Relaxed structures: In6NPAs4

In In6NPAs4, one In atom in 24 (site 3 of 3) was replaced by Fe or Cd. All runs used one cell of 48 atoms, in which the atoms and the lattice relaxed.

Fe substituting for In (site 3 of 3) in In6NPAs4 (C2), 1 in 24, spin-polarized, relaxed in r2SCAN:
48
Lattice="2.9327 -8.736 5.8772 2.9376 8.7351 5.8734 -11.746 -0.0033 0.0028" pbc="T T T"
In -4.569 1.245 1.242
In -7.172 -1.292 1.33
In -1.287 -1.292 1.283
In -10.444 1.272 1.27
P -0.001 -2.758 2.929
As -2.932 -0.01 2.928
As -5.874 2.756 2.933
As -0.038 2.769 2.95
P -5.862 -2.752 2.967
As -8.836 -0.005 2.967
In -4.379 4.43 4.24
In -7.319 -4.343 4.283
In -1.461 -4.282 4.324
In 1.498 4.392 4.268
In -4.537 -1.309 4.599
In 1.259 -1.304 4.607
In -7.178 1.248 4.629
In -1.33 1.235 4.65
As -5.863 -5.856 5.867
As -0.01 -5.843 5.873
As 2.925 -2.884 5.89
N -5.859 -0.038 5.877
As -2.948 2.913 5.863
As 2.916 2.869 5.882
As -5.871 5.858 5.884
As -0.016 5.864 5.853
N -2.951 8.689 5.869
As -2.812 -2.741 6.016
N -0.075 -0.086 5.958
Fe -1.205 -1.218 7.137
In -4.519 1.218 7.129
In -7.165 -1.295 7.176
In 1.277 1.246 7.169
In -4.399 -4.317 7.451
In 1.384 -4.308 7.495
In -7.369 4.369 7.479
In -1.498 4.402 7.475
P -0.134 -2.646 8.697
As -2.827 -0.149 8.699
P -5.866 -2.76 8.807
As 2.93 -0.016 8.818
As -5.845 2.729 8.808
As -0.008 2.791 8.851
In -4.558 -1.284 10.43
In 1.247 -1.316 10.411
In -1.329 1.211 10.462
In 4.56 1.257 10.49
N -5.858 -0.025 11.738

Fe substituting for In (site 3 of 3) in In6NPAs4 (C2), 1 in 24, spin-polarized, relaxed in PBEsol:
48
Lattice="2.9211 -8.6871 5.855 2.9269 8.6818 5.8444 -11.6992 -0.0039 0.0016" pbc="T T T"
In -4.552 1.228 1.222
In -7.145 -1.285 1.326
In -1.281 -1.284 1.273
In -10.406 1.27 1.259
P -0.001 -2.735 2.918
As -2.919 -0.011 2.915
As -5.848 2.732 2.911
As -0.049 2.75 2.937
P -5.838 -2.732 2.958
As -8.803 -0.001 2.955
In -4.351 4.407 4.204
In 1.497 4.363 4.236
In -7.291 -4.318 4.259
In -1.465 -4.237 4.316
In -4.511 -1.312 4.587
In 1.254 -1.296 4.596
In -7.145 1.239 4.614
In -1.325 1.221 4.643
As -5.836 -5.824 5.833
As -0.016 -5.801 5.849
N -5.833 -0.045 5.848
As -2.94 2.899 5.839
As -0.016 5.818 5.822
N -2.939 8.622 5.836
As 2.909 -2.878 5.873
N -0.073 -0.088 5.94
As 2.904 2.855 5.858
As -5.844 5.815 5.853
As -2.766 -2.686 6.037
In -7.135 -1.29 7.14
Fe -1.181 -1.188 7.095
In -4.492 1.19 7.096
In 1.271 1.237 7.142
In -4.374 -4.289 7.412
In -1.492 4.37 7.45
In 1.358 -4.274 7.482
In -7.339 4.337 7.453
P -0.178 -2.596 8.624
As -2.786 -0.203 8.626
P -5.839 -2.74 8.764
As 2.916 -0.025 8.783
As -5.817 2.697 8.767
As -0.01 2.769 8.828
In -4.536 -1.275 10.385
In 1.231 -1.332 10.357
In -1.329 1.175 10.413
In 4.539 1.245 10.45
N -5.832 -0.028 11.684

Cd substituting for In (site 3 of 3) in In6NPAs4 (C2), 1 in 24, relaxed in r2SCAN:
48
Lattice="2.939 -8.7669 5.8982 2.957 8.7553 5.872 -11.808 -0.0121 0.008" pbc="T T T"
N -0.025 -0.028 0.018
In -7.202 -1.308 1.297
In -1.312 -1.299 1.333
In -4.59 1.248 1.255
In -10.497 1.252 1.261
P -5.917 -2.777 2.945
As -8.838 -0.006 2.927
As -5.904 2.764 2.94
As -0.009 2.788 2.916
P -0.015 -2.768 2.97
As -2.964 -0.005 2.959
In -7.357 -4.362 4.303
In -1.499 -4.33 4.325
In -4.387 4.393 4.288
In 1.502 4.402 4.279
In -4.607 -1.33 4.595
In 1.313 -1.269 4.558
In -7.212 1.249 4.631
In -1.297 1.264 4.617
N 0.077 0.042 5.812
As -5.914 -5.896 5.887
As -0.025 -5.861 5.898
As -2.968 -2.861 5.941
As 2.936 -2.874 5.885
N -5.911 -0.045 5.896
As -8.833 2.9 5.892
As -2.96 2.859 5.901
As -5.909 5.864 5.881
As 0.007 5.864 5.892
N -2.942 8.711 5.866
Cd -1.225 -1.265 7.145
In 1.333 1.269 7.122
In -7.208 -1.315 7.202
In -4.58 1.207 7.176
In -4.463 -4.362 7.481
In 1.416 -4.324 7.503
In -7.403 4.408 7.504
In -1.508 4.385 7.486
P -5.92 -2.792 8.841
P -0.045 -2.773 8.844
As -2.974 -0.093 8.844
As 2.939 -0.017 8.83
As -5.911 2.75 8.842
As -0.004 2.748 8.834
In -4.636 -1.306 10.488
In 1.286 -1.344 10.459
In -1.333 1.202 10.491
In 4.569 1.249 10.518

Cd substituting for In (site 3 of 3) in In6NPAs4 (C2), 1 in 24, relaxed in PBEsol:
48
Lattice="2.9282 -8.7243 5.8749 2.9492 8.7181 5.8552 -11.7662 -0.0141 0.0057" pbc="T T T"
In -10.461 1.244 1.248
In -4.571 1.238 1.242
In -7.175 -1.302 1.288
In -1.306 -1.293 1.324
P -5.896 -2.757 2.933
As -8.807 -0.004 2.915
As -2.954 -0.006 2.949
As -5.881 2.743 2.927
As -0.011 2.773 2.905
P -0.016 -2.75 2.959
In -7.329 -4.341 4.277
In -1.497 -4.304 4.302
In -4.372 4.373 4.267
In 1.498 4.383 4.259
In 1.309 -1.263 4.543
In -4.59 -1.328 4.582
In -7.186 1.239 4.618
In -1.294 1.256 4.605
N 0.074 0.037 5.797
N -2.927 8.671 5.848
As -5.89 -5.863 5.863
As -0.025 -5.824 5.874
As 2.926 -2.864 5.865
As -2.945 -2.839 5.932
N -5.888 -0.048 5.873
As -8.797 2.893 5.871
As -2.948 2.853 5.882
As -5.885 5.836 5.86
As 0.01 5.835 5.874
N 2.925 8.69 5.872
Cd -1.214 -1.249 7.115
In -4.564 1.197 7.142
In 1.331 1.264 7.093
In -7.182 -1.308 7.173
In -4.447 -4.338 7.458
In 1.404 -4.295 7.482
In -7.374 4.391 7.486
In -1.502 4.369 7.469
P -5.896 -2.771 8.81
P -0.055 -2.742 8.808
As -2.951 -0.098 8.803
As 2.929 -0.012 8.801
As -5.884 2.73 8.81
As 0 2.733 8.805
In 1.282 -1.335 10.424
In -4.62 -1.294 10.451
In -1.325 1.195 10.46
In 4.553 1.247 10.488
